Monoclinic C6Br3I3 from first principles

C6Br3I3 was modelled from C6H3F3 (C2/c) by replacing H by Br, then replacing F by I.

r2SCAN+D3(BJ): meta-GGA DFT (VASP), gave the structure
HSE06+D3(BJ): hybrid DFT (VASP), at the r2SCAN+D3(BJ) geometry
rev-vdW-DF2: plane-wave DFT (Quantum ESPRESSO), relaxed for itself

Computing times, on virtual CPUs of a shared Intel Xeon server
Method | k-points | One run
r2SCAN+D3(BJ) (VASP) | 3×3×3 | not given
r2SCAN+D3(BJ) (GPAW) | 3×3×3 | 20 min on 8 CPUs
rev-vdW-DF2 (Quantum ESPRESSO) | 3×3×3 | not given
mBEEF (VASP) | 3×3×3 | not given
GLLB-SC (GPAW) | 3×3×3 | 2 min on 4 CPUs
HSE06+D3(BJ) (VASP) | 2×2×2 | not given
One run is the wall time to compute the 24-atom cell from scratch, at fixed geometry with those k-points, plus any analysis of its bands, orbitals and charges, which differs between methods.

An atom moved by 0.8 Å as the cell relaxed, so its bonds may not be those that it was built with. The cell's proportions changed by 83% as it relaxed. Spin-orbit coupling is left out of the properties listed below, though the crystal holds I. The formation energy's elemental references include the Br2 molecule, diamond-cubic C and the I2 molecule.

{"space_group": "C2/c (No. 15)", "abc_angstrom": [8.611, 16.776, 8.233], "angles": [90, 90.83, 90], "sites": [["Br", "4e", 0, 0.1642, 0.75], ["Br", "8f", 0.2051, 0.4337, 0.0892], ["C", "4e", 0, 0.1153, 0.25], ["C", "4e", 0, 0.052, 0.75], ["C", "8f", 0.127, 0.0736, 0.317], ["C", "8f", 0.126, 0.01, 0.8178], ["I", "4e", 0, 0.2403, 0.25], ["I", "8f", 0.3172, 0.1356, 0.4145]]}

Property | r2SCAN+D3(BJ) | HSE06+D3(BJ) | rev-vdW-DF2
Band gap (eV) | 1.52 | 2.32 | 1.13
Formation energy (eV/atom) | 0.142 | n/a | 0.161
Volume per atom (Å³) | 24.77 | n/a | 24.51
Harmonic-mean electron mass (m_e) | 0.525 | n/a | 0.495

In r2SCAN+D3(BJ) the gap is direct; the valence edge is mainly I p.

At 0 K, the machine-learned potential SevenNet-l3i5+D3(BJ) finds a vibration that is very soft or unstable. In r2SCAN+D3(BJ) it is unstable against its elements.